Relaxed structures: In2Ga5AlN8

Biaxial strain was applied to In2Ga5AlN8 in the (100) plane. Positive strain is tensile. Indices refer to the conventional cell of the ordered crystal (Cm). The atoms and the rest of the lattice relaxed, so that the only stress is the imposed one.

In2Ga5AlN8 (Cm), relaxed in PBEsol (VASP):
{"group": "Cm", "cell": {"a": 21.952, "b": 3.25, "c": 5.654, "beta": 104.76}, "sites": [["Al", "2a", 0.2477, 0, 0.9121], ["Ga", "2a", 0.001, 0, 0.6702], ["Ga", "2a", 0.004, 0.5, 0.167], ["Ga", "2a", 0.1214, 0, 0.4577], ["Ga", "2a", 0.1249, 0.5, 0.9516], ["Ga", "2a", 0.3785, 0, 0.7171], ["In", "2a", 0.2484, 0.5, 0.4224], ["In", "2a", 0.3752, 0.5, 0.2046], ["N", "2a", 0.0298, 0, 0.3666], ["N", "2a", 0.0325, 0.5, 0.8614], ["N", "2a", 0.1475, 0.5, 0.3135], ["N", "2a", 0.1568, 0, 0.8182], ["N", "2a", 0.2736, 0.5, 0.0832], ["N", "2a", 0.2865, 0, 0.6512], ["N", "2a", 0.4084, 0.5, 0.5922], ["N", "2a", 0.4138, 0, 0.061]]}

In2Ga5AlN8 (Cm), +1.5% biaxial strain in the (100) plane, relaxed in PBEsol (VASP):
{"group": "Cm", "cell": {"a": 21.803, "b": 3.299, "c": 5.739, "beta": 105.1}, "sites": [["Al", "2a", 0.2479, 0, 0.9122], ["Ga", "2a", 0.0013, 0, 0.6709], ["Ga", "2a", 0.0045, 0.5, 0.1674], ["Ga", "2a", 0.1219, 0, 0.4581], ["Ga", "2a", 0.1253, 0.5, 0.9523], ["Ga", "2a", 0.3786, 0, 0.718], ["In", "2a", 0.2494, 0.5, 0.4222], ["In", "2a", 0.3763, 0.5, 0.2058], ["N", "2a", 0.0293, 0, 0.3663], ["N", "2a", 0.0321, 0.5, 0.861], ["N", "2a", 0.1472, 0.5, 0.3133], ["N", "2a", 0.1563, 0, 0.818], ["N", "2a", 0.2734, 0.5, 0.0822], ["N", "2a", 0.2856, 0, 0.6498], ["N", "2a", 0.4077, 0.5, 0.5923], ["N", "2a", 0.4132, 0, 0.0602]]}

In2Ga5AlN8 (Cm), +3% biaxial strain in the (100) plane, relaxed in PBEsol (VASP):
{"group": "Cm", "cell": {"a": 21.652, "b": 3.348, "c": 5.824, "beta": 105.45}, "sites": [["Al", "2a", 0.2482, 0, 0.9123], ["Ga", "2a", 0.0016, 0, 0.6716], ["Ga", "2a", 0.005, 0.5, 0.1676], ["Ga", "2a", 0.1224, 0, 0.4585], ["Ga", "2a", 0.1258, 0.5, 0.9529], ["Ga", "2a", 0.3787, 0, 0.719], ["In", "2a", 0.2503, 0.5, 0.4222], ["In", "2a", 0.3773, 0.5, 0.2069], ["N", "2a", 0.0288, 0, 0.3658], ["N", "2a", 0.0316, 0.5, 0.8605], ["N", "2a", 0.1469, 0.5, 0.3131], ["N", "2a", 0.1558, 0, 0.8178], ["N", "2a", 0.2732, 0.5, 0.0814], ["N", "2a", 0.2848, 0, 0.6485], ["N", "2a", 0.407, 0.5, 0.5923], ["N", "2a", 0.4126, 0, 0.0596]]}

In2Ga5AlN8 (Cm), +4.5% biaxial strain in the (100) plane, relaxed in PBEsol (VASP):
{"group": "Cm", "cell": {"a": 21.497, "b": 3.397, "c": 5.909, "beta": 105.8}, "sites": [["Al", "2a", 0.2485, 0, 0.9123], ["Ga", "2a", 0.0018, 0, 0.6723], ["Ga", "2a", 0.0055, 0.5, 0.1679], ["Ga", "2a", 0.1228, 0, 0.459], ["Ga", "2a", 0.1262, 0.5, 0.9533], ["Ga", "2a", 0.3788, 0, 0.72], ["In", "2a", 0.2511, 0.5, 0.4224], ["In", "2a", 0.3784, 0.5, 0.2077], ["N", "2a", 0.0283, 0, 0.3654], ["N", "2a", 0.0313, 0.5, 0.8601], ["N", "2a", 0.1465, 0.5, 0.3129], ["N", "2a", 0.1554, 0, 0.8176], ["N", "2a", 0.273, 0.5, 0.0808], ["N", "2a", 0.284, 0, 0.6473], ["N", "2a", 0.4064, 0.5, 0.5921], ["N", "2a", 0.4121, 0, 0.059]]}

In2Ga5AlN8 (Cm), +4.5% biaxial strain in the (100) plane, other dimensions held, relaxed in PBEsol (VASP):
{"group": "Cm", "cell": {"a": 22.017, "b": 3.397, "c": 5.909, "beta": 105.4}, "sites": [["Al", "2a", 0.2482, 0, 0.9116], ["Ga", "2a", 0.0014, 0, 0.6715], ["Ga", "2a", 0.0044, 0.5, 0.167], ["Ga", "2a", 0.1221, 0, 0.4579], ["Ga", "2a", 0.1255, 0.5, 0.953], ["Ga", "2a", 0.3785, 0, 0.7197], ["In", "2a", 0.2502, 0.5, 0.422], ["In", "2a", 0.3773, 0.5, 0.2067], ["N", "2a", 0.029, 0, 0.3656], ["N", "2a", 0.0318, 0.5, 0.861], ["N", "2a", 0.1473, 0.5, 0.3138], ["N", "2a", 0.1561, 0, 0.8182], ["N", "2a", 0.2736, 0.5, 0.0816], ["N", "2a", 0.2848, 0, 0.648], ["N", "2a", 0.4073, 0.5, 0.5926], ["N", "2a", 0.4125, 0, 0.0599]]}
